Relaxed structures: Hf2Zr5N7

Biaxial strain was applied to Hf2Zr5N7 in the (010) plane. Positive strain is tensile. Indices refer to the conventional cell of the ordered crystal (C2/m). On the cubic axes of the simpler crystal in which Zr and Hf aren't told apart, (010) is of the type {110}. The atoms and the rest of the lattice relaxed, so that the only stress is the imposed one.

Hf2Zr5N7 (C2/m), relaxed in PBE (SIESTA):
{"group": "C2/m", "cell": {"a": 10.78, "b": 3.244, "c": 9.728, "beta": 95.8}, "sites": [["Hf", "4i", 0.2146, 0, 0.3563], ["N", "2a", 0, 0, 0], ["N", "4i", 0.0765, 0.5, 0.2874], ["N", "4i", 0.1476, 0, 0.5704], ["N", "4i", 0.2146, 0.5, 0.854], ["Zr", "2d", 0, 0.5, 0.5], ["Zr", "4i", 0.0697, 0, 0.7852], ["Zr", "4i", 0.1427, 0.5, 0.07]]}

Hf2Zr5N7 (C2/m), -2.4% biaxial strain in the (010) plane, relaxed in PBEsol (VASP):
{"group": "C2/m", "cell": {"a": 10.401, "b": 3.263, "c": 9.384, "beta": 95.78}, "sites": [["Hf", "4i", 0.2145, 0, 0.3568], ["N", "2a", 0, 0, 0], ["N", "4i", 0.0761, 0.5, 0.2875], ["N", "4i", 0.1472, 0, 0.5705], ["N", "4i", 0.2145, 0.5, 0.8542], ["Zr", "2d", 0, 0.5, 0.5], ["Zr", "4i", 0.0698, 0, 0.7849], ["Zr", "4i", 0.1426, 0.5, 0.0703]]}

Hf2Zr5N7 (C2/m), -2.4% biaxial strain in the (010) plane, relaxed in PBE (SIESTA):
{"group": "C2/m", "cell": {"a": 10.521, "b": 3.302, "c": 9.495, "beta": 95.8}, "sites": [["Hf", "4i", 0.2144, 0, 0.3565], ["N", "2a", 0, 0, 0], ["N", "4i", 0.0759, 0.5, 0.2873], ["N", "4i", 0.147, 0, 0.5706], ["N", "4i", 0.2145, 0.5, 0.8544], ["Zr", "2d", 0, 0.5, 0.5], ["Zr", "4i", 0.0699, 0, 0.7851], ["Zr", "4i", 0.1425, 0.5, 0.0702]]}

Hf2Zr5N7 (C2/m), -1.2% biaxial strain in the (010) plane, relaxed in PBEsol (VASP):
{"group": "C2/m", "cell": {"a": 10.529, "b": 3.234, "c": 9.5, "beta": 95.78}, "sites": [["Hf", "4i", 0.2146, 0, 0.3567], ["N", "2a", 0, 0, 0], ["N", "4i", 0.0764, 0.5, 0.2875], ["N", "4i", 0.1474, 0, 0.5704], ["N", "4i", 0.2145, 0.5, 0.854], ["Zr", "2d", 0, 0.5, 0.5], ["Zr", "4i", 0.0698, 0, 0.7849], ["Zr", "4i", 0.1426, 0.5, 0.0703]]}

Hf2Zr5N7 (C2/m), -1.2% biaxial strain in the (010) plane, relaxed in PBE (SIESTA):
{"group": "C2/m", "cell": {"a": 10.65, "b": 3.272, "c": 9.611, "beta": 95.8}, "sites": [["Hf", "4i", 0.2146, 0, 0.3564], ["N", "2a", 0, 0, 0], ["N", "4i", 0.0762, 0.5, 0.2874], ["N", "4i", 0.1473, 0, 0.5705], ["N", "4i", 0.2146, 0.5, 0.8542], ["Zr", "2d", 0, 0.5, 0.5], ["Zr", "4i", 0.0698, 0, 0.7852], ["Zr", "4i", 0.1426, 0.5, 0.0701]]}

Hf2Zr5N7 (C2/m), +1.2% biaxial strain in the (010) plane, relaxed in PBEsol (VASP):
{"group": "C2/m", "cell": {"a": 10.785, "b": 3.178, "c": 9.731, "beta": 95.78}, "sites": [["Hf", "4i", 0.2148, 0, 0.3566], ["N", "2a", 0, 0, 0], ["N", "4i", 0.077, 0.5, 0.2877], ["N", "4i", 0.1481, 0, 0.5702], ["N", "4i", 0.2147, 0.5, 0.8536], ["Zr", "2d", 0, 0.5, 0.5], ["Zr", "4i", 0.0697, 0, 0.7851], ["Zr", "4i", 0.1429, 0.5, 0.0703]]}

Hf2Zr5N7 (C2/m), +1.2% biaxial strain in the (010) plane, relaxed in PBE (SIESTA):
{"group": "C2/m", "cell": {"a": 10.909, "b": 3.216, "c": 9.845, "beta": 95.8}, "sites": [["Hf", "4i", 0.2148, 0, 0.3562], ["N", "2a", 0, 0, 0], ["N", "4i", 0.0769, 0.5, 0.2875], ["N", "4i", 0.1479, 0, 0.5703], ["N", "4i", 0.2147, 0.5, 0.8538], ["Zr", "2d", 0, 0.5, 0.5], ["Zr", "4i", 0.0696, 0, 0.7853], ["Zr", "4i", 0.1429, 0.5, 0.07]]}

Hf2Zr5N7 (C2/m), +2.4% biaxial strain in the (010) plane, relaxed in PBEsol (VASP):
{"group": "C2/m", "cell": {"a": 10.913, "b": 3.153, "c": 9.846, "beta": 95.78}, "sites": [["Hf", "4i", 0.2149, 0, 0.3565], ["N", "2a", 0, 0, 0], ["N", "4i", 0.0773, 0.5, 0.2877], ["N", "4i", 0.1484, 0, 0.5701], ["N", "4i", 0.2148, 0.5, 0.8534], ["Zr", "2d", 0, 0.5, 0.5], ["Zr", "4i", 0.0696, 0, 0.7852], ["Zr", "4i", 0.1431, 0.5, 0.0703]]}

Hf2Zr5N7 (C2/m), +2.4% biaxial strain in the (010) plane, relaxed in PBE (SIESTA):
{"group": "C2/m", "cell": {"a": 11.038, "b": 3.191, "c": 9.961, "beta": 95.8}, "sites": [["Hf", "4i", 0.2149, 0, 0.3561], ["N", "2a", 0, 0, 0], ["N", "4i", 0.0772, 0.5, 0.2875], ["N", "4i", 0.1483, 0, 0.5702], ["N", "4i", 0.2147, 0.5, 0.8535], ["Zr", "2d", 0, 0.5, 0.5], ["Zr", "4i", 0.0696, 0, 0.7854], ["Zr", "4i", 0.143, 0.5, 0.0699]]}

Hf2Zr5N7 (C2/m), +2.4% biaxial strain in the (010) plane, other dimensions held, relaxed in PBEsol (VASP):
{"group": "C2/m", "cell": {"a": 10.913, "b": 3.206, "c": 9.846, "beta": 95.78}, "sites": [["Hf", "4i", 0.2148, 0, 0.3565], ["N", "2a", 0, 0, 0], ["N", "4i", 0.0773, 0.5, 0.2878], ["N", "4i", 0.1485, 0, 0.5702], ["N", "4i", 0.2148, 0.5, 0.8534], ["Zr", "2d", 0, 0.5, 0.5], ["Zr", "4i", 0.0697, 0, 0.7852], ["Zr", "4i", 0.1429, 0.5, 0.0704]]}

Hf2Zr5N7 (C2/m), +2.4% biaxial strain in the (010) plane, other dimensions held, relaxed in PBE (SIESTA):
{"group": "C2/m", "cell": {"a": 11.038, "b": 3.244, "c": 9.961, "beta": 95.8}, "sites": [["Hf", "4i", 0.2148, 0, 0.3562], ["N", "2a", 0, 0, 0], ["N", "4i", 0.0772, 0.5, 0.2876], ["N", "4i", 0.1484, 0, 0.5702], ["N", "4i", 0.2148, 0.5, 0.8536], ["Zr", "2d", 0, 0.5, 0.5], ["Zr", "4i", 0.0697, 0, 0.7855], ["Zr", "4i", 0.1428, 0.5, 0.07]]}
